Tetragonal AlVS4 from first principles

This crystal was built from AlVSe4 (I-4; itself made from GeS2 by substitution) by replacing Se by S.

Method
We optimised the atoms and lattice with plane-wave PBEsol in VASP, keeping the symmetry. For comparison we relaxed it with the machine-learned potential PET-OMat-S.

Computing times, on virtual CPUs of a shared server
Method | k-points | One run
PBEsol (VASP) | 6×6×6 | 1.7 min on 1 CPU
PET-OMat-S | n/a | under 1 s on 1 CPU
One run is the wall time to compute the 6-atom cell from scratch, at fixed geometry with those k-points, plus any analysis of its bands, orbitals and charges, which differs between methods.

The formation energy's elemental references include the S8 molecule.

Structure
data_AlVS4
_symmetry_space_group_name_H-M 'I-4'
_symmetry_Int_Tables_number 82
_cell_length_a 5.25
_cell_length_b 5.25
_cell_length_c 9.655
_cell_angle_alpha 90
_cell_angle_beta 90
_cell_angle_gamma 90
loop_
_atom_site_label
_atom_site_fract_x
_atom_site_fract_y
_atom_site_fract_z
Al1 0 0 0
V1 0 0.5 0.25
S1 0.2475 0.2639 0.1281

Al has 4 S at 2.27 Å; V has 4 S at 2.15 Å.

Properties
Property | Method and value
Band gap (eV) | PBEsol gives 0.65
Formation energy (eV/atom) | PBEsol gives −0.725, PET-OMat-S gives −0.746
Volume per atom (Å³) | PBEsol gives 22.18, PET-OMat-S gives 24.76
Bulk modulus (GPa) | PET-OMat-S gives 14
Harmonic-mean electron mass (m_e) | PBEsol gives 0.779
Harmonic-mean hole mass (m_e) | PBEsol gives 0.80
Highest TO phonon at Γ (cm⁻¹) | PBEsol gives 479, PET-OMat-S gives 460

In PBEsol the gap is indirect; the valence edge is mainly S p; the conduction edge is mainly V d.

Stability
At 0 K, PBEsol finds no imaginary vibration at the zone centre.